Crystal record: ScAlWO6 (P-31c)

ScAlWO6 was built from InAlWO6 (P-31c) by replacing In by Sc.

Method
Our DFT code relaxed the cell in r2SCAN, with our DFT code's soft PAW datasets, plane waves to 500 eV, Gaussian smearing of 0.02 eV. That geometry also served for the hybrid HSE06 (our DFT code). A copy was also relaxed with PBEsol (our DFT code) and the machine-learned potential MACE-MPA-0.

Computing times, on virtual CPUs of a shared AMD EPYC server
Method | k-points | One run
r2SCAN (our DFT code) | 5×5×2 | 27 s on 1 CPU
PBEsol (our DFT code) | 5×5×2 | 16 s on 1 CPU
r2SCAN+D3(BJ) (our DFT code) | 5×5×2 | 18 s on 1 CPU
HSE06 (our DFT code) | 3×3×1 | 24 s on 1 CPU
HISS (our DFT code) | 3×3×1 | 26 s on 1 CPU
HSE06+BSE (VASP) | 6×6×3 | not given
MACE-MPA-0 | n/a | under 1 s on 1 CPU
One run is the wall time to compute the 18-atom cell from scratch, at fixed geometry with those k-points, plus any analysis of its bands, orbitals and charges, which differs between methods. The time of a method with +BSE in its name includes its semilocal bands and screening, but not the run whose gap it borrows.

Spin-orbit coupling is left out of the properties listed below, though the crystal holds W.

Structure
Trigonal, P-31c (No. 163), with a = 4.943 Å, c = 9.130 Å
O 12i (0.0024, 0.3542, 0.136)
Al 2c (1/3, 2/3, 1/4)
Sc 2b (0, 0, 0)
W 2d (2/3, 1/3, 1/4)

Sc has 6 O at 2.14 Å; Al has 6 O at 1.90 Å; W has 6 O at 1.92 Å.

Properties
Property | Method and value
Band gap (eV) | r2SCAN gives 3.32, HSE06 gives 4.38, PBEsol gives 2.87
Formation energy (eV/atom) | r2SCAN gives −3.001, PBEsol gives −2.820
Volume per atom (Å³) | r2SCAN gives 10.73, PBEsol gives 10.69, MACE-MPA-0 gives 11.21
Mean static permittivity | r2SCAN gives 36.7, PBEsol gives 38.5
Bulk modulus (GPa) | PBEsol gives 183, MACE-MPA-0 gives 162
Harmonic-mean hole mass (m_e) | r2SCAN gives 2.05, PBEsol gives 2.04
Mean electronic permittivity | r2SCAN gives 4.72, PBEsol gives 5.20
Shear modulus (GPa) | PBEsol gives 92, MACE-MPA-0 gives 84
Debye temperature from elasticity (K) | PBEsol gives 587, MACE-MPA-0 gives 564

In r2SCAN the gap is nearly direct; the valence edge is mainly O p; the conduction edge is mainly W d. In VASP, PBEsol gives a mean static permittivity of 34.8 (while in our DFT code it gives 38.5). Excitons were added by the Bethe-Salpeter equation (HSE06+BSE, in VASP), on r2SCAN bands moved rigidly to the gap of HSE06. In tests, such excitons' binding energies lay 10 to 90% above those of published calculations. The ions are held still. In a polar crystal their screening weakens the real binding, at times severalfold if it is well under 1 eV. The equation's k-mesh and limited bands can put its refractive index 5% off, or 10% near the absorption edge. HSE06's gap is often 1 to 3 eV too narrow in a wide-gap crystal, and about 1 eV in a thin film, which puts the excitons too low by as much, and an index up to 15% too high. In HSE06+BSE, the lowest direct exciton's binding energy is 0.82 eV, the lowest bright exciton's energy is 3.62 eV and the mean refractive index at 589 nm is 2.29. The binding energy counts from the smallest direct gap, and that exciton is dark or weak.

Stability
At 0 K, r2SCAN finds no imaginary vibration at the zone centre.